Relaxed structures: In3Al4P7

A uniaxial stress strained In3Al4P7 along [1-100]. Positive strain is tensile. Indices refer to the conventional cell of the ordered crystal (R3m). On the cubic axes of the simpler crystal in which Al and In aren't told apart, [1-100] is of the type <211>. The atoms and the rest of the lattice relaxed, so that the only stress is the imposed one.

In3Al4P7 (R3m), relaxed in PBEsol (our DFT code):
{"group": "R3m", "cell": {"a": 3.989, "c": 68.463}, "sites": [["Al", "3a", 0, 0, 0.0012], ["Al", "3a", 0, 0, 0.1426], ["Al", "3a", 0, 0, 0.5719], ["Al", "3a", 0, 0, 0.7132], ["In", "3a", 0, 0, 0.2862], ["In", "3a", 0, 0, 0.4276], ["In", "3a", 0, 0, 0.8569], ["P", "3a", 0, 0, 0.1082], ["P", "3a", 0, 0, 0.2491], ["P", "3a", 0, 0, 0.3904], ["P", "3a", 0, 0, 0.5375], ["P", "3a", 0, 0, 0.6785], ["P", "3a", 0, 0, 0.8197], ["P", "3a", 0, 0, 0.9669]]}

In3Al4P7 (R3m), relaxed in PBEsol+D3(BJ) (SIESTA):
{"group": "R3m", "cell": {"a": 3.971, "c": 68.206}, "sites": [["Al", "3a", 0, 0, 0.2868], ["Al", "3a", 0, 0, 0.428], ["Al", "3a", 0, 0, 0.8573], ["Al", "3a", 0, 0, 0.9987], ["In", "3a", 0, 0, 0.1432], ["In", "3a", 0, 0, 0.5725], ["In", "3a", 0, 0, 0.7138], ["P", "3a", 0, 0, 0.033], ["P", "3a", 0, 0, 0.1803], ["P", "3a", 0, 0, 0.3215], ["P", "3a", 0, 0, 0.4624], ["P", "3a", 0, 0, 0.6097], ["P", "3a", 0, 0, 0.751], ["P", "3a", 0, 0, 0.8917]]}

In3Al4P7 (R3m), +1.2% uniaxial strain along [1-100], relaxed in PBEsol (our DFT code):
{"group": "Cm", "cell": {"a": 6.992, "b": 3.972, "c": 22.875, "beta": 95.54}, "sites": [["Al", "2a", 0.287, 0, 0.8604], ["Al", "2a", 0.3577, 0.5, 0.5721], ["Al", "2a", 0.4283, 0, 0.2841], ["Al", "2a", 0.4992, 0.5, 0.9963], ["In", "2a", 0.0734, 0.5, 0.717], ["In", "2a", 0.1441, 0, 0.4291], ["In", "2a", 0.2147, 0.5, 0.1411], ["P", "2a", 0.0327, 0, 0.0996], ["P", "2a", 0.1088, 0.5, 0.8288], ["P", "2a", 0.1796, 0, 0.5409], ["P", "2a", 0.2502, 0.5, 0.2529], ["P", "2a", 0.3209, 0, 0.9646], ["P", "2a", 0.3913, 0.5, 0.6755], ["P", "2a", 0.462, 0, 0.3875]]}

In3Al4P7 (R3m), +1.2% uniaxial strain along [1-100], relaxed in r2SCAN (our DFT code):
{"group": "Cm", "cell": {"a": 7.01, "b": 3.983, "c": 22.97, "beta": 95.54}, "sites": [["Al", "2a", 0.287, 0, 0.8606], ["Al", "2a", 0.3576, 0.5, 0.5723], ["Al", "2a", 0.4283, 0, 0.2843], ["Al", "2a", 0.4991, 0.5, 0.9964], ["In", "2a", 0.0735, 0.5, 0.717], ["In", "2a", 0.1441, 0, 0.429], ["In", "2a", 0.2147, 0.5, 0.141], ["P", "2a", 0.0326, 0, 0.0994], ["P", "2a", 0.1089, 0.5, 0.8289], ["P", "2a", 0.1796, 0, 0.541], ["P", "2a", 0.2503, 0.5, 0.2529], ["P", "2a", 0.3209, 0, 0.9645], ["P", "2a", 0.3913, 0.5, 0.6754], ["P", "2a", 0.462, 0, 0.3874]]}

In3Al4P7 (R3m), +1.2% uniaxial strain along [1-100], relaxed in PBEsol+D3(BJ) (SIESTA):
{"group": "Cm", "cell": {"a": 6.96, "b": 3.954, "c": 22.786, "beta": 95.53}, "sites": [["Al", "2a", 0.287, 0, 0.8604], ["Al", "2a", 0.3576, 0.5, 0.5719], ["Al", "2a", 0.4283, 0, 0.2839], ["Al", "2a", 0.4992, 0.5, 0.9959], ["In", "2a", 0.0736, 0.5, 0.7173], ["In", "2a", 0.1443, 0, 0.4293], ["In", "2a", 0.2149, 0.5, 0.1413], ["P", "2a", 0.0326, 0, 0.0993], ["P", "2a", 0.1088, 0.5, 0.8292], ["P", "2a", 0.1795, 0, 0.5412], ["P", "2a", 0.2502, 0.5, 0.2532], ["P", "2a", 0.3209, 0, 0.9646], ["P", "2a", 0.3913, 0.5, 0.6753], ["P", "2a", 0.462, 0, 0.3873]]}

In3Al4P7 (R3m), +2.4% uniaxial strain along [1-100], relaxed in PBEsol (our DFT code):
{"group": "Cm", "cell": {"a": 7.075, "b": 3.957, "c": 22.811, "beta": 95.34}, "sites": [["Al", "2a", 0.2871, 0, 0.8602], ["Al", "2a", 0.3579, 0.5, 0.572], ["Al", "2a", 0.4285, 0, 0.284], ["Al", "2a", 0.4995, 0.5, 0.9962], ["In", "2a", 0.0744, 0.5, 0.7168], ["In", "2a", 0.145, 0, 0.4289], ["In", "2a", 0.2156, 0.5, 0.1409], ["P", "2a", 0.0322, 0, 0.0998], ["P", "2a", 0.1082, 0.5, 0.8289], ["P", "2a", 0.179, 0, 0.541], ["P", "2a", 0.2496, 0.5, 0.2531], ["P", "2a", 0.3204, 0, 0.9647], ["P", "2a", 0.3909, 0.5, 0.6757], ["P", "2a", 0.4616, 0, 0.3877]]}

In3Al4P7 (R3m), +2.4% uniaxial strain along [1-100], relaxed in r2SCAN (our DFT code):
{"group": "Cm", "cell": {"a": 7.093, "b": 3.969, "c": 22.91, "beta": 95.36}, "sites": [["Al", "2a", 0.2871, 0, 0.8605], ["Al", "2a", 0.3578, 0.5, 0.5722], ["Al", "2a", 0.4284, 0, 0.2842], ["Al", "2a", 0.4993, 0.5, 0.9963], ["In", "2a", 0.0744, 0.5, 0.7168], ["In", "2a", 0.1451, 0, 0.4288], ["In", "2a", 0.2157, 0.5, 0.1408], ["P", "2a", 0.0322, 0, 0.0995], ["P", "2a", 0.1083, 0.5, 0.829], ["P", "2a", 0.1791, 0, 0.5411], ["P", "2a", 0.2497, 0.5, 0.2531], ["P", "2a", 0.3204, 0, 0.9646], ["P", "2a", 0.391, 0.5, 0.6755], ["P", "2a", 0.4616, 0, 0.3875]]}

In3Al4P7 (R3m), +2.4% uniaxial strain along [1-100], relaxed in PBEsol+D3(BJ) (SIESTA):
{"group": "Cm", "cell": {"a": 7.043, "b": 3.938, "c": 22.72, "beta": 95.32}, "sites": [["Al", "2a", 0.2871, 0, 0.8602], ["Al", "2a", 0.3578, 0.5, 0.5718], ["Al", "2a", 0.4284, 0, 0.2838], ["Al", "2a", 0.4996, 0.5, 0.9958], ["In", "2a", 0.0747, 0.5, 0.7171], ["In", "2a", 0.1453, 0, 0.4291], ["In", "2a", 0.2159, 0.5, 0.1411], ["P", "2a", 0.0322, 0, 0.0995], ["P", "2a", 0.108, 0.5, 0.8293], ["P", "2a", 0.1787, 0, 0.5413], ["P", "2a", 0.2493, 0.5, 0.2533], ["P", "2a", 0.3204, 0, 0.9648], ["P", "2a", 0.391, 0.5, 0.6755], ["P", "2a", 0.4616, 0, 0.3875]]}

In3Al4P7 (R3m), +3.6% uniaxial strain along [1-100], relaxed in PBEsol (our DFT code):
{"group": "Cm", "cell": {"a": 7.158, "b": 3.943, "c": 22.747, "beta": 95.18}, "sites": [["Al", "2a", 0.2871, 0, 0.8601], ["Al", "2a", 0.358, 0.5, 0.5719], ["Al", "2a", 0.4286, 0, 0.2839], ["Al", "2a", 0.4997, 0.5, 0.9961], ["In", "2a", 0.0754, 0.5, 0.7166], ["In", "2a", 0.146, 0, 0.4287], ["In", "2a", 0.2166, 0.5, 0.1407], ["P", "2a", 0.0319, 0, 0.1], ["P", "2a", 0.1075, 0.5, 0.8291], ["P", "2a", 0.1784, 0, 0.5412], ["P", "2a", 0.249, 0.5, 0.2532], ["P", "2a", 0.32, 0, 0.9649], ["P", "2a", 0.3906, 0.5, 0.6758], ["P", "2a", 0.4612, 0, 0.3879]]}

In3Al4P7 (R3m), +3.6% uniaxial strain along [1-100], relaxed in r2SCAN (our DFT code):
{"group": "Cm", "cell": {"a": 7.176, "b": 3.955, "c": 22.849, "beta": 95.2}, "sites": [["Al", "2a", 0.2871, 0, 0.8604], ["Al", "2a", 0.3578, 0.5, 0.5721], ["Al", "2a", 0.4284, 0, 0.2841], ["Al", "2a", 0.4994, 0.5, 0.9962], ["In", "2a", 0.0754, 0.5, 0.7166], ["In", "2a", 0.146, 0, 0.4286], ["In", "2a", 0.2165, 0.5, 0.1407], ["P", "2a", 0.0318, 0, 0.0997], ["P", "2a", 0.1078, 0.5, 0.8291], ["P", "2a", 0.1786, 0, 0.5412], ["P", "2a", 0.2492, 0.5, 0.2532], ["P", "2a", 0.32, 0, 0.9647], ["P", "2a", 0.3907, 0.5, 0.6757], ["P", "2a", 0.4612, 0, 0.3877]]}

In3Al4P7 (R3m), +3.6% uniaxial strain along [1-100], relaxed in PBEsol+D3(BJ) (SIESTA):
{"group": "Cm", "cell": {"a": 7.126, "b": 3.923, "c": 22.652, "beta": 95.13}, "sites": [["Al", "2a", 0.2871, 0, 0.8601], ["Al", "2a", 0.3579, 0.5, 0.5716], ["Al", "2a", 0.4285, 0, 0.2836], ["Al", "2a", 0.4999, 0.5, 0.9957], ["In", "2a", 0.0757, 0.5, 0.7169], ["In", "2a", 0.1463, 0, 0.4289], ["In", "2a", 0.2169, 0.5, 0.1409], ["P", "2a", 0.0319, 0, 0.0997], ["P", "2a", 0.1072, 0.5, 0.8294], ["P", "2a", 0.1781, 0, 0.5415], ["P", "2a", 0.2487, 0.5, 0.2535], ["P", "2a", 0.3199, 0, 0.9649], ["P", "2a", 0.3907, 0.5, 0.6756], ["P", "2a", 0.4613, 0, 0.3876]]}

In3Al4P7 (R3m), +3.6% uniaxial strain along [1-100], other dimensions held, relaxed in PBEsol (our DFT code):
{"group": "Cm", "cell": {"a": 7.158, "b": 3.989, "c": 22.945, "beta": 95.97}, "sites": [["Al", "2a", 0.2866, 0, 0.8602], ["Al", "2a", 0.3576, 0.5, 0.572], ["Al", "2a", 0.4285, 0, 0.2841], ["Al", "2a", 0.4997, 0.5, 0.9963], ["In", "2a", 0.0752, 0.5, 0.7165], ["In", "2a", 0.146, 0, 0.4286], ["In", "2a", 0.2168, 0.5, 0.1407], ["P", "2a", 0.0324, 0, 0.1], ["P", "2a", 0.1073, 0.5, 0.8289], ["P", "2a", 0.1783, 0, 0.541], ["P", "2a", 0.2492, 0.5, 0.2531], ["P", "2a", 0.3202, 0, 0.9648], ["P", "2a", 0.3907, 0.5, 0.6758], ["P", "2a", 0.4615, 0, 0.3879]]}

In3Al4P7 (R3m), +3.6% uniaxial strain along [1-100], other dimensions held, relaxed in r2SCAN (our DFT code):
{"group": "Cm", "cell": {"a": 7.176, "b": 3.999, "c": 23.037, "beta": 95.96}, "sites": [["Al", "2a", 0.0005, 0, 0.0036], ["Al", "2a", 0.0717, 0.5, 0.7157], ["Al", "2a", 0.1425, 0, 0.4278], ["Al", "2a", 0.2134, 0.5, 0.1396], ["In", "2a", 0.2832, 0, 0.8594], ["In", "2a", 0.354, 0.5, 0.5714], ["In", "2a", 0.4248, 0, 0.2834], ["P", "2a", 0.0385, 0.5, 0.6123], ["P", "2a", 0.1092, 0, 0.3243], ["P", "2a", 0.1798, 0.5, 0.0353], ["P", "2a", 0.2507, 0, 0.7469], ["P", "2a", 0.3215, 0.5, 0.4589], ["P", "2a", 0.3925, 0, 0.171], ["P", "2a", 0.4677, 0.5, 0.9002]]}

In3Al4P7 (R3m), +3.6% uniaxial strain along [1-100], other dimensions held, relaxed in PBEsol+D3(BJ) (SIESTA):
{"group": "Cm", "cell": {"a": 7.125, "b": 3.971, "c": 22.859, "beta": 95.96}, "sites": [["Al", "2a", 0.2865, 0, 0.8602], ["Al", "2a", 0.3576, 0.5, 0.5718], ["Al", "2a", 0.4285, 0, 0.2838], ["Al", "2a", 0.4999, 0.5, 0.9959], ["In", "2a", 0.0754, 0.5, 0.7168], ["In", "2a", 0.1463, 0, 0.4288], ["In", "2a", 0.2172, 0.5, 0.1409], ["P", "2a", 0.0324, 0, 0.0997], ["P", "2a", 0.1069, 0.5, 0.8293], ["P", "2a", 0.178, 0, 0.5413], ["P", "2a", 0.2489, 0.5, 0.2533], ["P", "2a", 0.3201, 0, 0.9648], ["P", "2a", 0.3906, 0.5, 0.6756], ["P", "2a", 0.4616, 0, 0.3877]]}
